Relaxed structures: AuCu2Sn

Shear strain was applied to AuCu2Sn between [001] and [010]. The strain is the decrease of the right angle between them, in hundredths of a radian. Indices refer to the conventional cell of the ordered crystal (Pmmn). Only the atoms relaxed in the strained cells.

AuCu2Sn (Pmmn), relaxed in r2SCAN (VASP):
{"group": "Pmmn", "origin": 2, "cell": {"a": 4.388, "b": 5.838, "c": 4.918}, "sites": [["Au", "2b", 0.25, 0.75, 0.3117], ["Cu", "4e", 0.25, 0.0007, 0.8469], ["Sn", "2a", 0.25, 0.25, 0.3235]]}

AuCu2Sn (Pmmn), +1.12% shear strain between [001] and [010], relaxed in r2SCAN (VASP):
{"group": "P2_1/m", "cell": {"a": 4.917, "b": 4.388, "c": 5.839, "beta": 90.64}, "sites": [["Au", "2e", 0.3118, 0.25, 0.7518], ["Cu", "2e", 0.1523, 0.75, 0.5015], ["Cu", "2e", 0.1539, 0.75, 0.0001], ["Sn", "2e", 0.3233, 0.25, 0.2515]]}

AuCu2Sn (Pmmn), +1.12% shear strain between [001] and [010], relaxed in PBEsol (VASP):
{"group": "P2_1/m", "cell": {"a": 4.864, "b": 4.377, "c": 5.794, "beta": 90.64}, "sites": [["Au", "2e", 0.3109, 0.25, 0.7518], ["Cu", "2e", 0.1553, 0.75, 0.5015], ["Cu", "2e", 0.1569, 0.75, 0.0005], ["Sn", "2e", 0.3235, 0.25, 0.2515]]}

AuCu2Sn (Pmmn), +2.25% shear strain between [001] and [010], relaxed in r2SCAN (VASP):
{"group": "P2_1/m", "cell": {"a": 4.917, "b": 4.388, "c": 5.839, "beta": 91.29}, "sites": [["Au", "2e", 0.3117, 0.25, 0.7533], ["Cu", "2e", 0.1517, 0.75, 0.5026], ["Cu", "2e", 0.1547, 0.75, 0.0006], ["Sn", "2e", 0.3234, 0.25, 0.2528]]}

AuCu2Sn (Pmmn), +2.25% shear strain between [001] and [010], relaxed in PBEsol (VASP):
{"group": "P2_1/m", "cell": {"a": 4.864, "b": 4.377, "c": 5.795, "beta": 91.29}, "sites": [["Au", "2e", 0.311, 0.25, 0.7537], ["Cu", "2e", 0.1546, 0.75, 0.5025], ["Cu", "2e", 0.1574, 0.75, 0.0015], ["Sn", "2e", 0.3236, 0.25, 0.2532]]}

AuCu2Sn (Pmmn), +3.38% shear strain between [001] and [010], relaxed in r2SCAN (VASP):
{"group": "P2_1/m", "cell": {"a": 4.918, "b": 4.388, "c": 5.839, "beta": 91.94}, "sites": [["Au", "2e", 0.3115, 0.25, 0.755], ["Cu", "2e", 0.1511, 0.75, 0.5044], ["Cu", "2e", 0.1555, 0.75, 0.0014], ["Sn", "2e", 0.3235, 0.25, 0.2543]]}

AuCu2Sn (Pmmn), +3.38% shear strain between [001] and [010], relaxed in PBEsol (VASP):
{"group": "P2_1/m", "cell": {"a": 4.864, "b": 4.377, "c": 5.795, "beta": 91.94}, "sites": [["Au", "2e", 0.3109, 0.25, 0.7557], ["Cu", "2e", 0.1538, 0.75, 0.5038], ["Cu", "2e", 0.1577, 0.75, 0.0024], ["Sn", "2e", 0.3237, 0.25, 0.2548]]}
